Computed properties of CaPtAl (P4/nmm)

The starting structure is a calculated one from the Alexandria database (agm003278518).

Method
Our DFT code relaxed the cell in r2SCAN, with our DFT code's soft PAW datasets, plane waves to 500 eV, Gaussian smearing of 0.1 eV. A copy was also relaxed with PBEsol (our DFT code).

Computing times, on virtual CPUs of a shared AMD EPYC server
Method | k-points | One run
r2SCAN (our DFT code) | 8×8×5 | 29 s on 1 CPU
PBEsol (our DFT code) | 8×8×5 | 21 s on 1 CPU
rSCAN (VASP) | 8×8×5 | not given
HSE06 (our DFT code) | 7×7×4 | 68 s on 2 CPUs
One run is the wall time to compute the 6-atom cell from scratch, at fixed geometry with those k-points, plus any analysis of its bands, orbitals and charges, which differs between methods.

The plasma energy is the unscreened one, from the bands' slopes on the Fermi surface, which was sampled on a fine grid of its own, and not on the k-mesh. It is not the plasmon's energy, which is shifted by transitions between bands. Among metals that have been measured, Drude fits to optical data mostly come within 10% of such values for simple and noble metals. They are up to about 40% lower for transition metals and their compounds, and lower still for strongly correlated ones. The mean over directions is a root mean square, and can be far from the value in any one direction: here the values in the basal plane and along c differ by a factor of up to 2.3. Spin-orbit coupling can matter with Pt: in tests on metals with 5d elements, it lowered the plasma energy by 5% typically and 17% at most. The resistivity is only the part that phonons cause in a perfect, ordered crystal, by the Boltzmann equation with harmonic phonons and no thermal expansion. In tests, half of 74 compounds measured 1.1 to 2 times r2SCAN's value, or 1.2 to 2.1 times PBEsol's, in part from their defects. A quarter measured more, carbides often several times as much, and a few about a third less than was computed. Spin-orbit coupling is left out, and can matter with Pt: in tests with Ta, W, Re, Ir and Pt, leaving it out put the resistivity 4 to 36% low. The mean over directions is the inverse of the mean conductivity, and is near a polycrystal's value.

Structure
The crystal is tetragonal (P4/nmm). Its primitive cell in POSCAR format:
CaPtAl
1.0
4.2383 0 0
0 4.2383 0
0 0 7.008
Al Ca Pt
2 2 2
Direct
0 0 0
0.5 0.5 0
0.5 0 0.3522
0 0.5 0.6478
0.5 0 0.8038
0 0.5 0.1962

Stability
At 0 K, r2SCAN finds no imaginary vibration in a supercell of 108 atoms.

Properties
Property | r2SCAN | PBEsol
Formation energy (eV/atom) | −1.032 | −0.932
Volume per atom (Å³) | 20.98 | 20.60
Resistivity from phonons at 300 K (mean over directions), in μΩ cm | 15.8 | 14.3
Drude plasma energy (mean over directions), in eV | 5.30 | 5.21

It has no band gap in r2SCAN. It has none in HSE06 either.